Relaxed structures from a DFT study of Nb on Si's site in GeSi (F-43m)

They can include metastable forms and reference structures, such as a clean host or a free molecule. Learned potentials proposed many of the starting structures, and made any amorphous part.

A periodic cell (Ge64NbSi63, atomic moments summing to 0.7 μB), relaxed in r2SCAN:
128
Lattice="-11.0936 0 11.0936 0 11.0936 11.0936 -11.0936 11.0936 0" pbc="T T T"
Ge -2.763 2.771 0.007
Ge -5.548 2.777 2.773
Ge -8.32 5.546 2.774
Ge -8.309 11.037 2.777
Ge -0.113 2.877 2.877
Si -4.166 4.171 4.157
Si -6.937 6.942 4.155
Si -9.713 9.691 4.167
Si -12.509 12.464 4.178
Ge -8.319 2.775 5.547
Ge -5.553 5.554 5.543
Ge -13.866 8.321 5.547
Ge -8.326 8.319 5.549
Ge -11.089 11.092 5.548
Ge -2.789 2.775 5.551
Si -6.937 4.17 6.931
Si -9.713 6.943 6.926
Si -4.164 6.94 6.93
Si -12.48 9.712 6.932
Si -6.939 9.715 6.928
Si -15.257 12.48 6.929
Si -9.711 12.489 6.931
Si -12.481 15.258 6.927
Ge -11.086 2.77 8.334
Ge -5.539 2.775 8.305
Ge -13.863 5.545 8.323
Ge -2.778 5.545 8.313
Ge -8.319 5.577 8.303
Ge -16.637 8.319 8.319
Ge -11.093 8.326 8.319
Ge -5.547 8.329 8.315
Ge -0.002 8.301 8.302
Ge -13.864 11.098 8.317
Ge -8.323 11.099 8.316
Ge -2.777 11.097 8.318
Ge -11.096 13.873 8.319
Si -9.702 4.201 9.682
Si -12.478 6.939 9.706
Si -6.933 6.948 9.704
Si -15.251 9.713 9.701
Si -9.706 9.715 9.705
Si -4.16 9.712 9.706
Si -18.004 12.464 9.677
Si -12.48 12.488 9.705
Si -6.932 12.482 9.704
Si -15.254 15.257 9.705
Si -9.706 15.257 9.705
Si -12.484 18.02 9.702
Ge -8.208 2.867 10.992
Ge -11.09 5.559 11.097
Ge -5.534 5.567 11.09
Ge -13.866 8.327 11.089
Ge -8.318 8.33 11.093
Ge -2.792 8.299 11.091
Ge -16.634 11.09 11.093
Ge -11.094 11.097 11.091
Ge -5.544 11.097 11.092
Ge -13.866 13.871 11.092
Ge -8.319 13.867 11.091
Ge -11.095 16.637 11.092
Ge -8.315 19.399 11.086
Ge -11.139 22.07 11.051
Nb -20.843 12.585 12.445
Si -12.516 4.211 12.484
Si -15.261 6.946 12.47
Si -9.707 6.949 12.479
Si -18.014 9.689 12.471
Si -12.482 9.715 12.479
Si -6.932 9.716 12.48
Si -15.254 12.486 12.477
Si -9.707 12.485 12.478
Si -4.161 12.486 12.479
Si -17.997 15.288 12.479
Si -12.479 15.255 12.482
Si -6.934 15.257 12.478
Si -15.258 18.028 12.482
Si -9.708 18.024 12.477
Si -12.512 20.759 12.482
Ge -13.892 5.584 13.869
Ge -8.323 5.555 13.86
Ge -16.636 8.318 13.859
Ge -11.094 8.331 13.867
Ge -5.551 8.321 13.867
Ge -13.867 11.099 13.866
Ge -8.32 11.098 13.867
Ge -2.782 11.087 13.857
Ge -16.643 13.866 13.865
Ge -11.093 13.865 13.869
Ge -13.87 16.637 13.867
Ge -11.099 19.398 13.869
Si -15.258 9.715 15.248
Si -18.035 12.473 15.243
Si -12.483 6.952 15.255
Si -9.707 9.715 15.255
Si -12.479 12.482 15.258
Si -6.934 12.486 15.253
Si -15.254 15.25 15.255
Si -20.8 15.287 15.276
Si -9.707 15.255 15.255
Si -18.028 18.027 15.252
Si -12.483 18.02 15.258
Si -15.255 20.801 15.253
Ge -11.095 5.567 16.648
Ge -13.873 8.331 16.642
Ge -8.318 8.322 16.636
Ge -16.644 11.097 16.636
Ge -11.091 11.097 16.646
Ge -5.55 11.091 16.637
Ge -19.415 13.865 16.633
Ge -13.864 13.867 16.643
Ge -16.638 16.639 16.639
Ge -11.096 16.634 16.645
Si -12.48 9.713 18.028
Si -15.256 12.485 18.023
Si -9.706 12.487 18.03
Si -12.477 15.248 18.037
Si -18.025 15.25 18.021
Si -20.797 18.029 18.022
Si -15.25 18.027 18.027
Si -18.026 20.8 18.027
Ge -8.329 11.087 19.407
Ge -16.638 13.867 19.412
Ge -19.411 16.635 19.406
Si -12.477 12.47 20.805
Si -15.244 15.247 20.801
Si -18.022 18.019 20.794
Si -20.798 20.763 20.772
Ge -16.635 16.634 22.182

A periodic cell (Ge27NbSi26, charge +1), relaxed in HSE06:
54
Lattice="-8.3202 0 8.3202 0 8.3202 8.3202 -8.3202 8.3202 0" pbc="T T T"
Ge -2.745 2.727 0.02
Ge -5.515 5.512 0.013
Ge -8.302 5.512 2.803
Ge -2.818 5.588 2.773
Ge -8.358 11.144 3.046
Si -4.165 4.163 4.149
Si -6.936 7.015 4.075
Si -9.749 9.641 4.237
Ge -2.77 2.797 5.547
Ge -5.54 5.588 5.498
Ge -2.815 8.301 5.5
Ge -8.296 2.728 5.576
Ge -11.071 5.518 5.566
Ge -0.009 5.558 5.565
Ge -8.296 8.283 5.58
Ge -5.51 11.058 5.57
Si -6.894 4.14 6.944
Si -4.161 6.932 6.935
Si -12.4 9.642 6.888
Si -6.923 9.702 6.948
Si -9.678 6.888 6.957
Si -9.687 12.474 6.95
Ge -2.751 5.559 8.307
Ge -11.055 8.283 8.339
Ge -5.537 8.308 8.328
Ge -13.589 11.146 8.282
Ge -8.305 11.08 8.332
Ge -8.304 16.453 8.337
Ge -8.28 5.512 8.355
Nb -7.408 1.965 9.226
Si -9.691 4.137 9.736
Si -6.912 6.932 9.725
Si -12.56 7.016 9.696
Si -9.689 9.702 9.714
Si -4.153 9.691 9.723
Si -6.923 12.473 9.713
Si -12.383 12.535 9.771
Si -9.722 15.197 9.755
Ge -14.139 8.549 10.812
Ge -8.309 8.308 11.101
Ge -11.065 11.059 11.129
Ge -5.541 11.078 11.097
Ge -13.853 13.866 11.107
Ge -11.095 16.619 11.1
Si -12.566 9.678 12.39
Si -9.701 6.931 12.475
Si -6.915 9.691 12.486
Si -9.682 12.454 12.515
Si -12.458 15.235 12.502
Si -15.191 12.532 12.574
Ge -13.859 16.619 13.866
Si -15.208 15.197 15.238
Si -9.696 9.648 15.263
Si -12.444 12.454 15.273

A periodic cell (Ge27NbSi26, net moment 1 μB), relaxed in HSE06:
54
Lattice="-8.3202 0 8.3202 0 8.3202 8.3202 -8.3202 8.3202 0" pbc="T T T"
Ge -2.811 5.548 2.755
Ge -11.08 8.309 2.776
Ge -8.374 11.202 3.057
Si -6.925 6.974 4.104
Si -4.162 4.146 4.157
Si -9.727 9.659 4.23
Ge -5.564 5.543 5.514
Ge -2.862 8.295 5.455
Ge -11.076 5.517 5.562
Ge -13.861 8.309 5.558
Ge -8.297 8.275 5.577
Ge -11.078 11.101 5.557
Ge -5.526 11.065 5.558
Si -6.911 4.103 6.941
Si -4.174 6.918 6.915
Si -12.403 9.656 6.907
Si -6.928 9.7 6.944
Si -9.688 12.493 6.95
Si -9.672 6.876 6.96
Ge -2.732 5.596 8.318
Ge -11.055 8.274 8.337
Ge -5.54 8.299 8.32
Ge -0.038 8.262 8.276
Ge -2.758 11.029 8.312
Ge -8.31 11.086 8.327
Ge -13.568 11.196 8.272
Ge -5.531 13.848 8.317
Ge -8.282 5.483 8.357
Nb -15.525 10.188 9.428
Si -9.705 4.111 9.726
Si -6.923 6.926 9.716
Si -12.531 6.976 9.706
Si -9.692 9.701 9.708
Si -4.16 9.688 9.716
Si -6.927 12.481 9.709
Si -9.685 15.255 9.719
Si -12.369 12.567 9.763
Ge -14.05 8.462 10.899
Ge -8.319 8.3 11.098
Ge -11.073 11.066 11.116
Ge -5.546 11.078 11.092
Ge -8.318 13.847 11.106
Ge -13.847 13.883 11.11
Si -12.566 9.679 12.389
Si -9.723 6.918 12.463
Si -6.921 9.686 12.478
Si -9.685 12.455 12.506
Si -12.452 15.255 12.506
Si -15.201 12.564 12.582
Ge -8.32 5.592 13.902
Ge -8.325 11.024 13.883
Si -9.766 9.606 15.194
Si -12.457 12.454 15.268
Si -15.24 15.252 15.269

A periodic cell (Ge27NbSi26, charge -1, net moment 2 μB), relaxed in HSE06:
54
Lattice="-8.3202 0 8.3202 0 8.3202 8.3202 -8.3202 8.3202 0" pbc="T T T"
Ge -5.543 2.774 2.773
Ge -8.319 5.547 2.779
Ge -5.526 8.282 2.789
Ge -0.087 2.867 2.863
Si -4.154 4.168 4.162
Si -6.912 6.938 4.153
Si -9.713 9.704 4.167
Ge -5.564 5.554 5.531
Ge -8.311 8.31 5.54
Ge -2.773 8.316 5.545
Ge -11.089 11.072 5.546
Si -6.927 4.181 6.912
Si -9.701 6.935 6.933
Si -4.153 6.923 6.928
Si -12.468 9.705 6.923
Si -6.931 9.708 6.93
Si -9.707 12.489 6.931
Ge -5.451 2.865 8.232
Ge -13.859 5.547 8.317
Ge -8.313 5.541 8.322
Ge -11.095 8.309 8.323
Ge -5.538 8.313 8.313
Ge -0.022 8.272 8.296
Ge -8.319 11.093 8.318
Ge -11.077 13.874 8.342
Si -9.725 4.182 9.707
Si -12.483 6.939 9.721
Si -6.93 6.94 9.706
Si -9.707 9.708 9.706
Si -4.155 9.709 9.706
Nb -15.261 9.83 9.697
Si -12.458 12.501 9.709
Si -6.932 12.489 9.706
Si -9.7 15.256 9.697
Ge -11.107 5.556 11.072
Ge -8.323 8.313 11.099
Ge -11.101 11.076 11.101
Ge -13.867 13.863 11.092
Ge -11.088 16.631 11.088
Si -9.709 6.924 12.485
Si -12.476 9.663 12.479
Si -6.93 9.709 12.481
Si -15.251 12.501 12.499
Si -9.7 12.469 12.479
Si -12.479 15.256 12.48
Ge -13.858 11.075 13.854
Ge -8.321 11.076 13.88
Ge -16.617 13.873 13.88
Ge -11.09 13.854 13.867
Ge -13.87 16.631 13.872
Si -9.708 9.666 15.249
Si -12.48 12.47 15.255
Si -15.264 15.256 15.257
Ge -11.079 11.077 16.634

A periodic cell (Ge27NbSi26, charge +1), relaxed in DD-RSH-CAM:
54
Lattice="-8.3202 0 8.3202 0 8.3202 8.3202 -8.3202 8.3202 0" pbc="T T T"
Ge -2.741 2.725 0.023
Ge -5.512 5.511 0.014
Ge -8.301 5.511 2.806
Ge -2.824 5.594 2.771
Ge -8.356 11.14 3.05
Si -4.167 4.165 4.148
Si -6.934 7.025 4.067
Si -9.751 9.637 4.241
Ge -2.771 2.8 5.546
Ge -5.542 5.593 5.493
Ge -2.818 8.302 5.497
Ge -8.293 2.726 5.581
Ge -11.071 5.516 5.566
Ge -0.011 5.558 5.565
Ge -8.294 8.28 5.583
Ge -5.506 11.055 5.571
Si -6.887 4.138 6.945
Si -4.162 6.932 6.934
Si -12.397 9.638 6.886
Si -6.923 9.702 6.949
Si -9.675 6.881 6.96
Si -9.686 12.473 6.951
Ge -2.751 5.56 8.305
Ge -11.052 8.281 8.34
Ge -5.537 8.307 8.328
Ge -13.584 11.143 8.284
Ge -8.304 11.08 8.333
Ge -8.296 16.453 8.344
Ge -8.276 5.505 8.358
Nb -7.427 1.989 9.207
Si -9.691 4.135 9.744
Si -6.912 6.931 9.725
Si -12.568 7.026 9.697
Si -9.688 9.702 9.715
Si -4.153 9.69 9.723
Si -6.922 12.473 9.714
Si -12.379 12.535 9.774
Si -9.722 15.195 9.757
Ge -14.163 8.572 10.788
Ge -8.308 8.307 11.101
Ge -11.064 11.056 11.132
Ge -5.541 11.077 11.097
Ge -13.853 13.864 11.107
Ge -11.095 16.617 11.1
Si -12.574 9.673 12.382
Si -9.702 6.931 12.474
Si -6.915 9.691 12.486
Si -9.68 12.451 12.519
Si -12.458 15.233 12.502
Si -15.188 12.531 12.577
Ge -13.86 16.617 13.866
Si -15.206 15.195 15.238
Si -9.693 9.642 15.267
Si -12.44 12.45 15.275

A periodic cell (Ge27NbSi26, net moment 1 μB), relaxed in DD-RSH-CAM:
54
Lattice="-8.3202 0 8.3202 0 8.3202 8.3202 -8.3202 8.3202 0" pbc="T T T"
Ge -5.528 5.527 -0.001
Ge -8.316 5.527 2.79
Ge -2.813 5.549 2.752
Ge -11.083 8.309 2.774
Ge -8.374 11.202 3.066
Si -6.918 6.981 4.097
Si -4.162 4.147 4.157
Si -9.728 9.651 4.233
Ge -2.867 8.295 5.45
Ge -5.567 5.543 5.513
Ge -11.076 5.516 5.562
Ge -13.863 8.308 5.556
Ge -8.293 8.27 5.578
Ge -11.078 11.101 5.557
Ge -5.521 11.061 5.557
Si -6.909 4.098 6.944
Si -4.175 6.917 6.914
Si -12.399 9.648 6.906
Si -6.928 9.701 6.944
Si -9.688 12.493 6.95
Si -9.669 6.872 6.963
Ge -2.73 5.598 8.319
Ge -11.054 8.268 8.341
Ge -5.54 8.299 8.319
Ge -0.031 8.264 8.283
Ge -2.753 11.026 8.311
Ge -8.309 11.086 8.328
Ge -13.557 11.197 8.272
Ge -8.279 5.479 8.359
Nb -15.541 10.213 9.412
Si -9.703 4.108 9.728
Si -6.924 6.928 9.715
Si -12.538 6.983 9.713
Si -9.693 9.702 9.709
Si -4.16 9.69 9.714
Si -6.927 12.483 9.71
Si -9.682 15.256 9.723
Si -12.365 12.57 9.77
Ge -14.073 8.48 10.876
Ge -8.32 8.3 11.098
Ge -11.074 11.061 11.121
Ge -5.547 11.078 11.091
Ge -13.849 13.885 11.109
Si -12.576 9.67 12.378
Si -9.724 6.917 12.463
Si -6.922 9.688 12.477
Si -9.683 12.453 12.508
Si -12.452 15.255 12.506
Si -15.194 12.567 12.586
Ge -8.319 5.594 13.904
Ge -8.326 11.021 13.888
Si -9.766 9.598 15.195
Si -12.455 12.452 15.269
Si -15.237 15.253 15.272

A periodic cell (Ge27NbSi26, charge -1, net moment 2 μB), relaxed in DD-RSH-CAM:
54
Lattice="-8.3202 0 8.3202 0 8.3202 8.3202 -8.3202 8.3202 0" pbc="T T T"
Ge -5.543 2.775 2.773
Ge -8.319 5.546 2.78
Ge -5.534 8.287 2.782
Ge -0.091 2.869 2.867
Si -4.153 4.168 4.163
Si -6.913 6.94 4.151
Si -9.713 9.699 4.168
Ge -5.565 5.553 5.53
Ge -8.309 8.308 5.541
Ge -2.773 8.314 5.545
Ge -11.089 11.069 5.546
Si -6.93 4.181 6.912
Si -9.701 6.934 6.933
Si -4.153 6.921 6.928
Si -12.467 9.699 6.923
Si -6.931 9.709 6.93
Si -9.708 12.489 6.93
Ge -5.447 2.867 8.229
Ge -13.858 5.546 8.316
Ge -8.313 5.542 8.322
Ge -11.093 8.308 8.325
Ge -5.537 8.313 8.313
Ge -8.319 11.093 8.318
Ge -11.076 13.874 8.343
Ge -8.336 16.595 8.302
Si -9.725 4.183 9.704
Si -12.485 6.941 9.72
Si -6.931 6.942 9.706
Si -9.707 9.709 9.706
Si -4.156 9.71 9.706
Nb -15.263 9.845 9.696
Si -12.457 12.501 9.713
Si -6.932 12.49 9.705
Si -9.699 15.257 9.699
Ge -5.547 5.544 11.091
Ge -11.107 5.556 11.071
Ge -8.324 8.313 11.099
Ge -11.102 11.074 11.103
Ge -11.09 16.63 11.087
Si -9.709 6.923 12.484
Si -12.478 9.66 12.478
Si -6.93 9.71 12.481
Si -15.247 12.501 12.5
Si -9.7 12.468 12.479
Si -12.479 15.255 12.48
Ge -13.856 11.073 13.853
Ge -8.323 11.074 13.881
Ge -16.615 13.873 13.881
Ge -11.09 13.853 13.867
Ge -13.871 16.63 13.87
Si -9.707 9.662 15.251
Si -12.48 12.469 15.255
Si -15.262 15.257 15.258
Ge -11.078 11.075 16.633
